Crystal record: PdCo7Si4 (Pmm2)

PdCo7Si4 was modelled from PtNi7Si4 (Pmm2; itself made from Ni2Si by substitution) by replacing Ni by Co, then replacing Pt by Pd.

Method
The geometry is from PBEsol (VASP, 450 eV cutoff) under symmetry constraints. Values from the machine-learned potential PET-OMat-S follow a separate relaxation.

Computing times, on virtual CPUs of a shared server
Method | k-points | One run
PBEsol (VASP) | 8×6×4 | 4.3 min on 16 CPUs
PET-OMat-S | n/a | under 1 s on 1 CPU
One run is the wall time to compute the 12-atom cell from scratch, at fixed geometry with those k-points, plus any analysis of its bands, orbitals and charges, which differs between methods.

A machine-learned potential finds that this structure, once disturbed, distorts and gains at least 64 meV per atom. The density of states is a broadened average over interpolated bands, and can be 20% or more from the value at the Fermi level itself. The spins were started parallel, and another order may lie lower.

Properties
Property | PBEsol | PET-OMat-S
Formation energy (eV/atom) | −0.442 | −0.366
Spin moment per atom (μB) | 0.12 | n/a
Volume per atom (Å³) | 10.91 | 11.34
Density of states within 0.4 eV of E_F (states/eV per atom) | 0.97 | n/a

It has no band gap in PBEsol, and the states at the Fermi level are mainly Co d.

Stability
At 0 K, PET-OMat-S finds it unstable, with imaginary vibration at the zone centre (down to 123i cm⁻¹).

Structure
The crystal is orthorhombic (Pmm2). Its primitive cell in extended XYZ format, in Å:
12
Lattice="3.6444 0 0 0 4.8095 0 0 0 7.4685" pbc="T T T"
Si 1.822 2.405 6.428
Si 0 0 4.677
Si 0 2.405 2.963
Si 1.822 0 0.881
Co 0 2.405 5.178
Co 1.822 0 6.034
Co 0 1.181 7.373
Co 0 3.628 7.373
Co 0 0 2.294
Co 1.822 1.193 3.817
Co 1.822 3.617 3.817
Pd 1.822 2.405 1.447